Relaxed structures: HfTiN

One point defect at a time was put into HfTiN: N vacancy (next to 2 Hf and 4 Ti); Ti vacancy; Ti-on-Hf antisite. The perfect cell has 24 atoms. Its lattice was held, and the atoms relaxed.

A neutral N vacancy (next to 2 Hf and 4 Ti) in HfTiN (Cmmm), 24-atom cell, relaxed in PBEsol:
{"group": "Immm", "cell": {"a": 6.948, "b": 7.491, "c": 12.489}, "sites": [["Hf", "4g", 0, 0.2139, 0], ["Hf", "4h", 0, 0.2047, 0.5], ["Hf", "8l", 0, 0.209, 0.2486], ["N", "2b", 0, 0.5, 0.5], ["N", "4i", 0, 0, 0.123], ["N", "4i", 0, 0, 0.3739], ["N", "4j", 0, 0.5, 0.2537], ["Ti", "8m", 0.1988, 0.5, 0.3751], ["Ti", "8m", 0.2032, 0.5, 0.132]]}

A neutral Ti vacancy in HfTiN (Cmmm), 24-atom cell, relaxed in PBEsol:
23
Lattice="0 6.9479 0 -7.491 0 0 3.7455 -3.4739 6.2447" pbc="T T T"
N -0.015 0.037 0.016
Ti -0.015 2.105 0.016
N -3.761 3.528 0.016
Ti -0.015 4.883 0.016
Ti -3.761 5.702 0.016
Hf -5.297 3.452 1.535
Hf -2.225 3.452 1.535
Hf -5.924 0.023 1.59
N -3.76 0.014 1.613
Hf -1.596 0.021 1.59
N -0.015 3.477 1.554
Ti -0.016 2.06 3.049
N -3.76 3.423 3.117
Ti -0.015 4.818 3.06
Ti -3.761 -1.414 3.227
N -0.015 -0.05 3.159
Ti -3.76 1.344 3.216
N -3.761 0.003 4.722
Hf -1.551 -0.022 4.741
Hf 1.52 -0.022 4.741
Hf -2.179 3.497 4.686
N -0.014 3.488 4.663
Hf 2.15 3.495 4.685

A neutral Ti-on-Hf antisite in HfTiN (Cmmm), 24-atom cell, relaxed in PBEsol:
{"group": "Imm2", "cell": {"a": 6.948, "b": 12.489, "c": 7.491}, "sites": [["Hf", "2a", 0, 0, 0.2088], ["Hf", "2b", 0, 0.5, 0.2075], ["Hf", "2b", 0, 0.5, 0.7915], ["Hf", "4d", 0, 0.2487, 0.2075], ["Hf", "4d", 0, 0.2491, 0.7918], ["N", "2a", 0, 0, 0.5099], ["N", "2b", 0, 0.5, 0.4988], ["N", "4d", 0, 0.1222, 0.9953], ["N", "4d", 0, 0.2496, 0.4997], ["N", "4d", 0, 0.3745, 0.9993], ["Ti", "2a", 0, 0, 0.796], ["Ti", "8e", 0.1982, 0.1238, 0.504], ["Ti", "8e", 0.1995, 0.3755, 0.4961]]}
